Relaxed structures: GeO2

In GeO2, every O atom was replaced by S, Se or Te. Each began in the structure of GeO2, and the atoms and the lattice relaxed within its symmetry.

GeO2 (P42/mnm), relaxed in SOGGA11 (VASP):
{"group": "P4_2/mnm", "cell": {"a": 4.476, "c": 2.853}, "sites": [["Ge", "2a", 0, 0, 0], ["O", "4f", 0.1933, 0.8067, 0.5]]}

GeS2 (P42/mnm), unstable to distortion according to a learned potential, relaxed in SOGGA11 (VASP):
{"group": "P4_2/mnm", "cell": {"a": 6.005, "c": 3.425}, "sites": [["Ge", "2a", 0, 0, 0], ["S", "4f", 0.1871, 0.8129, 0.5]]}

GeSe2 (P42/mnm), unstable to distortion according to a learned potential, relaxed in r2SCAN (our DFT code):
{"group": "P4_2/mnm", "cell": {"a": 6.189, "c": 3.725}, "sites": [["Ge", "2a", 0, 0, 0], ["Se", "4f", 0.1926, 0.8074, 0.5]]}

GeSe2 (P42/mnm), unstable to distortion according to a learned potential, relaxed in PBEsol (VASP):
{"group": "P4_2/mnm", "cell": {"a": 6.081, "c": 3.767}, "sites": [["Ge", "2a", 0, 0, 0], ["Se", "4f", 0.1965, 0.8035, 0.5]]}

GeSe2 (P42/mnm), unstable to distortion according to a learned potential, relaxed in SOGGA11 (VASP):
{"group": "P4_2/mnm", "cell": {"a": 6.264, "c": 3.673}, "sites": [["Ge", "2a", 0, 0, 0], ["Se", "4f", 0.1929, 0.8071, 0.5]]}

GeSe2 (P42/mnm), unstable to distortion according to a learned potential, relaxed in vdW-DF-C09 (SIESTA):
{"group": "P4_2/mnm", "cell": {"a": 6.152, "c": 3.855}, "sites": [["Ge", "2a", 0, 0, 0], ["Se", "4f", 0.1981, 0.8019, 0.5]]}

GeTe2 (P42/mnm), unstable to distortion according to a learned potential, relaxed in r2SCAN (our DFT code) (doubtful):
{"group": "P4_2/mnm", "cell": {"a": 6.653, "c": 4.164}, "sites": [["Ge", "2a", 0, 0, 0], ["Te", "4f", 0.1999, 0.8001, 0.5]]}

GeTe2 (P42/mnm), unstable to distortion according to a learned potential, relaxed in PBEsol (VASP):
{"group": "P4_2/mnm", "cell": {"a": 6.578, "c": 4.126}, "sites": [["Ge", "2a", 0, 0, 0], ["Te", "4f", 0.2012, 0.7988, 0.5]]}

GeTe2 (P42/mnm), unstable to distortion according to a learned potential, relaxed in SOGGA11 (VASP):
{"group": "P4_2/mnm", "cell": {"a": 6.627, "c": 3.952}, "sites": [["Ge", "2a", 0, 0, 0], ["Te", "4f", 0.2057, 0.7943, 0.5]]}
